Ag12In3Sn (P4/mmm)

The starting structure is a calculated one from the Alexandria database (agm005888307).

Structure relaxed by r2SCAN in our DFT code. Relaxed separately: PBEsol (our DFT code) and the machine-learned potential PET-OMat-S.

Computing times, on virtual CPUs of a shared AMD EPYC server
Method | k-points | One run
r2SCAN (our DFT code) | 7×7×2 | 87 s on 1 CPU
PBEsol (our DFT code) | 7×7×2 | 47 s on 1 CPU
r2SCAN+D3(BJ) (our DFT code) | 7×7×2 | 45 s on 1 CPU
TM (VASP) | 7×7×2 | not given
HSE06 (our DFT code) | 7×7×2 | 55 s on 8 CPUs
PET-OMat-S | n/a | under 1 s on 1 CPU
One run is the wall time to compute the 16-atom cell from scratch, at fixed geometry with those k-points, plus any analysis of its bands, orbitals and charges, which differs between methods.

r2SCAN: This metal's shear constants change too much with the k-mesh or smearing to give. The density of states is a broadened average over interpolated bands, and can be 20% or more from the value at the Fermi level itself.

{"space_group": "P4/mmm (No. 123)", "abc_angstrom": [4.185, 4.185, 16.882], "angles": [90, 90, 90], "sites": [["Ag", "1a", 0, 0, 0], ["Ag", "1b", 0, 0, 0.5], ["Ag", "2g", 0, 0, 0.2486], ["Ag", "4i", 0, 0.5, 0.1241], ["Ag", "4i", 0, 0.5, 0.3727], ["In", "1c", 0.5, 0.5, 0], ["In", "2h", 0.5, 0.5, 0.2486], ["Sn", "1d", 0.5, 0.5, 0.5]]}

At 0 K, PBEsol finds no imaginary vibration at the zone centre.

Property | Method and value
Formation energy (eV/atom) | r2SCAN gives −0.025, PBEsol gives −0.056, PET-OMat-S gives −0.037
Volume per atom (Å³) | r2SCAN gives 18.48, PBEsol gives 17.86, PET-OMat-S gives 19.11
Bulk modulus (GPa) | r2SCAN gives 91, PBEsol gives 103, PET-OMat-S gives 75
Density of states within 0.4 eV of E_F (states/eV per atom) | r2SCAN gives 0.29, PBEsol gives 0.30
Highest phonon at Γ (cm⁻¹) | PBEsol gives 156, PET-OMat-S gives 137

It has no band gap in r2SCAN. It has none in HSE06 either. Local-orbital vdW-DF in the program SIESTA disagrees on the volume per atom, giving 20.79 Å³.